Computed properties of Na2CdGeTe2Se2 (C2)

This crystal was modelled from Ag2CdGeTe4 (I-42m) by replacing 50% of the Te by Se in an ordered pattern, then replacing Ag by Na.

The geometry is from r2SCAN (our DFT code, 500 eV cutoff) under symmetry constraints. Values from the hybrid HSE06 (our DFT code) and PBEsol (our DFT code) follow a separate relaxation.

Computing times, on virtual CPUs of a shared AMD EPYC server
Method | k-points | One run
r2SCAN (our DFT code) | 6×6×6 | 3 min on 1 CPU
PBEsol (our DFT code) | 6×6×6 | 2.1 min on 1 CPU
LAK (VASP) | 6×6×6 | not given
PBE0 (our DFT code) | 3×3×3 | 2 min on 1 CPU
HSE06 (our DFT code) | 3×3×3 | 1.8 min on 1 CPU
One run is the wall time to compute the 8-atom cell from scratch, at fixed geometry with those k-points, plus any analysis of its bands, orbitals and charges, which differs between methods. Semilocal runs correct the energies, forces and stresses of PBE0 (our DFT code) and HSE06 (our DFT code) for a coarse k-mesh, and a single run's time leaves them out.

An atom moved by 0.9 Å as the cell relaxed, so its bonds may not be those that it was built with. The cell's proportions changed by 44% as it relaxed. Spin-orbit coupling is left out of the properties listed below, though the crystal holds Te. The HSE06 k-mesh is coarse, which can put its gap about 0.05 eV off.

{"space_group": "C2 (No. 5)", "abc_angstrom": [13.948, 5.138, 6.542], "angles": [90, 103.53, 90], "sites": [["Ge", "2b", 0, 0.5719, 0.5], ["Na", "4c", 0.2347, 0.3357, 0.2864], ["Cd", "2a", 0, 0.0444, 0], ["Se", "4c", 0.1102, 0.7833, 0.3261], ["Te", "4c", 0.1275, 0.3229, 0.7898]]}

Property | r2SCAN | HSE06 | PBEsol
Band gap (eV) | 1.03 | 1.47 | 0.59
Formation energy (eV/atom) | −0.691 | −0.664 | −0.532
Volume per atom (Å³) | 28.49 | 28.91 | 27.61
Bulk modulus (GPa) | n/a | n/a | 28
Harmonic-mean electron mass (m_e) | 0.185 | 0.176 | 0.129

In r2SCAN the gap is indirect; the valence edge is mainly Te p and Se p. PBE0 typically makes a semiconductor's gap 0.5 eV too wide. The hybrid PBE0 in our DFT code disagrees on the band gap, giving 2.15 eV.

At 0 K, r2SCAN finds no imaginary vibration at the zone centre.